Relaxed structures: C7H7ClO4

Hydrostatic pressure was applied to C7H7ClO4. The atoms and the lattice relaxed at each pressure.

C7H7ClO4 (P-1), relaxed in r2SCAN+D3(BJ) (doubtful: two programs disagree under rVV10):
{"group": "P-1", "cell": {"a": 3.676, "b": 8.103, "c": 12.96, "alpha": 81.4, "beta": 87.67, "gamma": 82.84}, "sites": [["C", "2i", 0.2616, 0.0479, 0.6232], ["C", "2i", 0.2943, 0.2165, 0.5879], ["C", "2i", 0.3417, 0.9811, 0.7252], ["C", "2i", 0.3649, 0.645, 0.1738], ["C", "2i", 0.4112, 0.3181, 0.653], ["C", "2i", 0.4589, 0.0814, 0.7926], ["C", "2i", 0.4967, 0.2516, 0.7564], ["Cl", "2i", 0.1855, 0.2998, 0.4599], ["H", "2i", 0.0659, 0.664, 0.9661], ["H", "2i", 0.1721, 0.9689, 0.5715], ["H", "2i", 0.2102, 0.2028, 0.0966], ["H", "2i", 0.2214, 0.4281, 0.1612], ["H", "2i", 0.3128, 0.8507, 0.7539], ["H", "2i", 0.3772, 0.8987, 0.0744], ["H", "2i", 0.4399, 0.4483, 0.6251], ["O", "2i", 0.0572, 0.3088, 0.1004], ["O", "2i", 0.2874, 0.704, 0.0819], ["O", "2i", 0.3248, 0.4909, 0.214], ["O", "2i", 0.4632, 0.9887, 0.1086]]}

C7H7ClO4 (P-1), relaxed in HSE06+D3(BJ):
{"group": "P-1", "cell": {"a": 3.785, "b": 8.103, "c": 13.055, "alpha": 81.77, "beta": 88.77, "gamma": 83.8}, "sites": [["C", "2i", 0.2629, 0.049, 0.6241], ["C", "2i", 0.2983, 0.2167, 0.5892], ["C", "2i", 0.3447, 0.9824, 0.7249], ["C", "2i", 0.3559, 0.6447, 0.1738], ["C", "2i", 0.4178, 0.3179, 0.6542], ["C", "2i", 0.4666, 0.0824, 0.7918], ["C", "2i", 0.495, 0.7484, 0.2437], ["Cl", "2i", 0.1908, 0.2976, 0.4626], ["H", "2i", 0.0626, 0.6703, 0.9651], ["H", "2i", 0.1707, 0.9697, 0.5728], ["H", "2i", 0.2037, 0.1983, 0.0986], ["H", "2i", 0.2175, 0.4266, 0.1611], ["H", "2i", 0.3139, 0.8525, 0.7531], ["H", "2i", 0.368, 0.8974, 0.0765], ["H", "2i", 0.4472, 0.4479, 0.627], ["O", "2i", 0.0582, 0.3039, 0.101], ["O", "2i", 0.278, 0.7032, 0.0833], ["O", "2i", 0.3181, 0.4915, 0.2129], ["O", "2i", 0.4527, 0.9872, 0.1109]]}

C7H7ClO4 (P-1), at 0.5 GPa, relaxed in r2SCAN+D3(BJ):
{"group": "P-1", "cell": {"a": 3.61, "b": 8.051, "c": 12.836, "alpha": 81.32, "beta": 86.97, "gamma": 82.56}, "sites": [["C", "2i", 0.2621, 0.0475, 0.6212], ["C", "2i", 0.2913, 0.2177, 0.5857], ["C", "2i", 0.3418, 0.9798, 0.7241], ["C", "2i", 0.3714, 0.6431, 0.1743], ["C", "2i", 0.4058, 0.3203, 0.6514], ["C", "2i", 0.4553, 0.0815, 0.792], ["C", "2i", 0.4907, 0.2529, 0.7554], ["Cl", "2i", 0.1815, 0.3003, 0.4568], ["H", "2i", 0.0698, 0.6621, 0.9659], ["H", "2i", 0.1754, 0.9674, 0.5691], ["H", "2i", 0.2089, 0.2018, 0.0967], ["H", "2i", 0.2231, 0.4253, 0.162], ["H", "2i", 0.3157, 0.8482, 0.7529], ["H", "2i", 0.3824, 0.8973, 0.0741], ["H", "2i", 0.4329, 0.4515, 0.6232], ["O", "2i", 0.052, 0.3084, 0.1014], ["O", "2i", 0.2948, 0.7025, 0.0815], ["O", "2i", 0.3293, 0.4884, 0.215], ["O", "2i", 0.4677, 0.9883, 0.1082]]}

C7H7ClO4 (P-1), at 0.5 GPa, relaxed in rVV10:
{"group": "P-1", "cell": {"a": 3.622, "b": 8.078, "c": 12.866, "alpha": 81.29, "beta": 86.92, "gamma": 82.82}, "sites": [["C", "2i", 0.2603, 0.0474, 0.6196], ["C", "2i", 0.2876, 0.2182, 0.5842], ["C", "2i", 0.3402, 0.9796, 0.7229], ["C", "2i", 0.375, 0.6409, 0.1749], ["C", "2i", 0.4002, 0.3216, 0.6501], ["C", "2i", 0.4522, 0.0821, 0.791], ["C", "2i", 0.4866, 0.2544, 0.7547], ["Cl", "2i", 0.1798, 0.3015, 0.4539], ["H", "2i", 0.0739, 0.6646, 0.966], ["H", "2i", 0.1761, 0.9663, 0.5673], ["H", "2i", 0.2043, 0.1974, 0.0972], ["H", "2i", 0.2233, 0.4213, 0.1626], ["H", "2i", 0.3151, 0.8474, 0.7518], ["H", "2i", 0.3843, 0.8979, 0.0732], ["H", "2i", 0.4254, 0.4536, 0.6221], ["O", "2i", 0.0465, 0.3047, 0.1023], ["O", "2i", 0.2981, 0.7003, 0.0812], ["O", "2i", 0.3325, 0.4847, 0.2161], ["O", "2i", 0.4694, 0.9892, 0.1082]]}

C7H7ClO4 (P-1), at 0.5 GPa, relaxed in HSE06+D3(BJ):
{"group": "P-1", "cell": {"a": 3.693, "b": 8.048, "c": 12.896, "alpha": 81.55, "beta": 87.98, "gamma": 83.28}, "sites": [["C", "2i", 0.262, 0.0484, 0.6216], ["C", "2i", 0.2945, 0.2178, 0.5863], ["C", "2i", 0.3435, 0.9811, 0.7236], ["C", "2i", 0.3623, 0.6429, 0.1746], ["C", "2i", 0.4113, 0.3199, 0.6519], ["C", "2i", 0.4615, 0.0822, 0.7913], ["C", "2i", 0.4979, 0.2529, 0.7551], ["Cl", "2i", 0.1854, 0.2994, 0.4582], ["H", "2i", 0.0672, 0.6676, 0.9653], ["H", "2i", 0.1724, 0.9682, 0.5699], ["H", "2i", 0.2047, 0.1982, 0.0981], ["H", "2i", 0.2191, 0.4242, 0.1623], ["H", "2i", 0.3147, 0.8499, 0.7522], ["H", "2i", 0.3742, 0.897, 0.0756], ["H", "2i", 0.4394, 0.451, 0.6242], ["O", "2i", 0.0543, 0.3046, 0.1016], ["O", "2i", 0.2865, 0.7019, 0.0828], ["O", "2i", 0.3229, 0.4888, 0.2145], ["O", "2i", 0.4587, 0.9874, 0.1101]]}

C7H7ClO4 (P-1), at 1 GPa, relaxed in r2SCAN+D3(BJ) (doubtful: two programs disagree under rVV10):
{"group": "P-1", "cell": {"a": 3.556, "b": 8.005, "c": 12.758, "alpha": 81.26, "beta": 86.6, "gamma": 82.33}, "sites": [["C", "2i", 0.2611, 0.0464, 0.6199], ["C", "2i", 0.289, 0.2175, 0.5842], ["C", "2i", 0.3405, 0.9782, 0.7234], ["C", "2i", 0.3746, 0.6423, 0.1747], ["C", "2i", 0.4021, 0.3208, 0.6502], ["C", "2i", 0.4509, 0.0808, 0.7917], ["C", "2i", 0.4866, 0.2532, 0.7549], ["Cl", "2i", 0.1785, 0.3011, 0.4546], ["H", "2i", 0.0734, 0.6609, 0.9661], ["H", "2i", 0.1759, 0.9658, 0.5674], ["H", "2i", 0.209, 0.2014, 0.0962], ["H", "2i", 0.2232, 0.4237, 0.1623], ["H", "2i", 0.3153, 0.8457, 0.7522], ["H", "2i", 0.3874, 0.8974, 0.0735], ["H", "2i", 0.4291, 0.4529, 0.622], ["O", "2i", 0.0492, 0.3087, 0.1016], ["O", "2i", 0.2999, 0.7017, 0.081], ["O", "2i", 0.3314, 0.4868, 0.2157], ["O", "2i", 0.4728, 0.9891, 0.1077]]}

C7H7ClO4 (P-1), at 1 GPa, relaxed in rVV10 (doubtful: two programs disagree under rVV10):
{"group": "P-1", "cell": {"a": 3.576, "b": 8.029, "c": 12.794, "alpha": 81.19, "beta": 86.52, "gamma": 82.44}, "sites": [["C", "2i", 0.2584, 0.0464, 0.6188], ["C", "2i", 0.2854, 0.2183, 0.5829], ["C", "2i", 0.3377, 0.9782, 0.7227], ["C", "2i", 0.3783, 0.6402, 0.1753], ["C", "2i", 0.3983, 0.3222, 0.649], ["C", "2i", 0.4484, 0.0814, 0.791], ["C", "2i", 0.4834, 0.2547, 0.7542], ["Cl", "2i", 0.1774, 0.3025, 0.4521], ["H", "2i", 0.0782, 0.6626, 0.9662], ["H", "2i", 0.1743, 0.9649, 0.5664], ["H", "2i", 0.2045, 0.1975, 0.0967], ["H", "2i", 0.2231, 0.4202, 0.163], ["H", "2i", 0.3128, 0.8451, 0.7518], ["H", "2i", 0.3886, 0.898, 0.0725], ["H", "2i", 0.424, 0.4549, 0.6206], ["O", "2i", 0.0434, 0.3057, 0.1024], ["O", "2i", 0.3028, 0.6998, 0.0809], ["O", "2i", 0.3338, 0.4832, 0.217], ["O", "2i", 0.4744, 0.99, 0.1075]]}

C7H7ClO4 (P-1), at 2 GPa, relaxed in r2SCAN+D3(BJ) (doubtful: two programs disagree under rVV10):
{"group": "P-1", "cell": {"a": 3.476, "b": 7.916, "c": 12.663, "alpha": 81.1, "beta": 86.11, "gamma": 81.84}, "sites": [["C", "2i", 0.2575, 0.0445, 0.6183], ["C", "2i", 0.2854, 0.2175, 0.5822], ["C", "2i", 0.3349, 0.9754, 0.7228], ["C", "2i", 0.3811, 0.6411, 0.1751], ["C", "2i", 0.3992, 0.3216, 0.6485], ["C", "2i", 0.4434, 0.0793, 0.7916], ["C", "2i", 0.4811, 0.2532, 0.7542], ["Cl", "2i", 0.1746, 0.3028, 0.4517], ["H", "2i", 0.0814, 0.6577, 0.967], ["H", "2i", 0.1732, 0.9628, 0.5656], ["H", "2i", 0.2103, 0.2019, 0.0949], ["H", "2i", 0.2216, 0.4218, 0.1627], ["H", "2i", 0.3095, 0.8414, 0.7519], ["H", "2i", 0.3964, 0.8979, 0.0726], ["H", "2i", 0.4281, 0.4549, 0.6199], ["O", "2i", 0.0445, 0.3104, 0.1011], ["O", "2i", 0.3089, 0.7009, 0.0805], ["O", "2i", 0.3326, 0.4846, 0.217], ["O", "2i", 0.4833, 0.9908, 0.1067]]}

C7H7ClO4 (P-1), at 2 GPa, relaxed in rVV10 (doubtful: two programs disagree under rVV10):
{"group": "P-1", "cell": {"a": 3.498, "b": 7.946, "c": 12.697, "alpha": 81.07, "beta": 85.96, "gamma": 82.04}, "sites": [["C", "2i", 0.2565, 0.0446, 0.6175], ["C", "2i", 0.2829, 0.2183, 0.5813], ["C", "2i", 0.3344, 0.9756, 0.7221], ["C", "2i", 0.3839, 0.6389, 0.1756], ["C", "2i", 0.3953, 0.3231, 0.6478], ["C", "2i", 0.4422, 0.08, 0.791], ["C", "2i", 0.4783, 0.2549, 0.7537], ["Cl", "2i", 0.1753, 0.3038, 0.4497], ["H", "2i", 0.0847, 0.6595, 0.9671], ["H", "2i", 0.1734, 0.9622, 0.5648], ["H", "2i", 0.2055, 0.1979, 0.0956], ["H", "2i", 0.2219, 0.4182, 0.1631], ["H", "2i", 0.3103, 0.841, 0.7515], ["H", "2i", 0.396, 0.898, 0.0718], ["H", "2i", 0.4222, 0.457, 0.619], ["O", "2i", 0.0389, 0.3072, 0.1019], ["O", "2i", 0.3112, 0.6989, 0.0802], ["O", "2i", 0.3352, 0.481, 0.2179], ["O", "2i", 0.4827, 0.9914, 0.1066]]}
